Trigonal AgCr11O17 from first principles

The starting structure is that of NaAl11O17 (R3m), with Al replaced by Cr, and Na replaced by Ag.

Method
VASP relaxed the atoms and the lattice in PBE+U, with PBE PAW potentials (O, Cr_pv, Ag), a 520 eV cutoff, Gaussian smearing of 0.05 eV, U = 3.7 eV on Cr d and 5×5×5 k-points along the computed cell's own vectors. r2SCAN was run once at that geometry, with no U, from the same starting spins. Its potential for Cr has the 3p shell in the core. The spins are collinear and spin–orbit coupling is left out, so no moment has an orbital part. An atom's moment is the part within a sphere round it, so the atoms' moments needn't add up to the cell's. In a test, such moments on V to Ni lay typically 0.2 to 0.4 μB from measured ordered moments. In a test, a search of spin orders like the one below ended with antiparallel spins for three in four known antiferromagnets, and with parallel ones for seven in eight ferromagnets.

Computing times, on virtual CPUs of a shared Intel Xeon server
Method | k-points | Work | Runs | Total CPU time
PBE+U (VASP) | 5×5×5 | 1 cell of 29 atoms, relaxed | 12 | 21 h
r2SCAN (VASP) | 5×5×5 | 1 cell of 29 atoms, fixed geometry | 1 | 2.9 h
A total includes any relaxation, mostly from another method's geometry, and further runs for band edges, spin states, other properties or references, whose cells and meshes can differ.

A machine-learned potential finds that the relaxed structure, once disturbed, distorts and gains about 20 meV per atom or more. In a metal, r2SCAN tends to overstate moments. The PBE+U formation energy is against the pure elements, each relaxed by the same method but with no U on Cr. It includes the fitted corrections of Wang et al. (2021) that the Materials Project uses: −0.687 eV for each O and −1.999 eV for each Cr. In a test on known compounds, such values lay typically 0.05 eV per atom from measured enthalpies, and over 0.18 in one case of ten. It doesn't show whether the crystal is stable against other compounds.

Structure
The crystal is trigonal (R3m). Its 29-atom cell in fractional coordinates:
a, b, c = 5.969, 5.969, 12.438 Å; α, β, γ = 103.88°, 90°, 120°
O 0.7078 0.4156 0.1234
O 0.9028 0.8057 0.7085
O 0.7333 0.9214 0.1095
O 0.8112 0.0817 0.8929
O 0.9127 0.3055 0.6984
O 0.5999 0.6964 0.2962
O 0.3929 0.7858 0.6984
O 0.4978 0.9957 0.4935
O 0.8112 0.6223 0.8929
O 0.1881 0.3762 0.1095
O 0.5999 0.1997 0.2962
O 0.3929 0.3055 0.6984
O 0.0965 0.6964 0.2962
O 0.1881 0.9214 0.1095
O 0.2705 0.0817 0.8929
O 0.2931 0.5861 0.8792
O 0.1005 0.2011 0.3016
Cr 0.9055 0.3086 0.2142
Cr 0.0003 0.0007 0.001
Cr 0.9055 0.8111 0.2142
Cr 0.4031 0.3086 0.2142
Cr 0.5494 0.0988 0.6482
Cr 0.4495 0.8991 0.3486
Cr 0.6504 0.3008 0.9512
Cr 0.3502 0.7003 0.0505
Cr 0.5974 0.6925 0.7876
Cr 0.0951 0.1902 0.7876
Cr 0.0951 0.6925 0.7876
Ag 0.171 0.3419 0.5129

Spin moments in μB, in the same order of atoms:
PBE+U: −0.03 −0.05 −0.08 −0.08 −0.07 −0.06 −0.07 −0.13 −0.08 −0.08 −0.06 −0.07 −0.06 −0.08 −0.08 −0.02 −0.05 3.00 3.03 3.00 3.00 2.80 2.38 3.37 3.42 3.00 3.00 3.00 0.02
r2SCAN: 0.01 0.00 −0.05 −0.04 −0.04 −0.02 −0.04 −0.08 −0.04 −0.05 −0.02 −0.04 −0.02 −0.05 −0.04 0.02 −0.01 2.94 2.99 2.94 2.94 2.70 2.30 3.35 3.39 2.95 2.95 2.95 0.02

Results
Net spin moment of the 29-atom cell: PBE+U gives 33.00 μB, r2SCAN gives 33.01 μB
Formation energy: PBE+U gives −2.050 eV/atom
Volume: PBE+U gives 12.72 Å³ per atom

In PBE+U the state given has parallel spins, and no gap or one of under 0.1 eV. Its spins started with sizes of 4 μB on Cr. The crystal was first relaxed from a start with parallel spins, and two other patterns of signs were then tried at that geometry. The first state is the one given. The nearest other had antiparallel spins that don't cancel, with a net moment of 1.82 μB for this cell, and lay 16 meV per atom of Cr above it. An order that wasn't tried may lie lower. The relaxation kept the symmetry of the atoms and their starting spins. Any distortions of under 0.02 Å were then averaged out.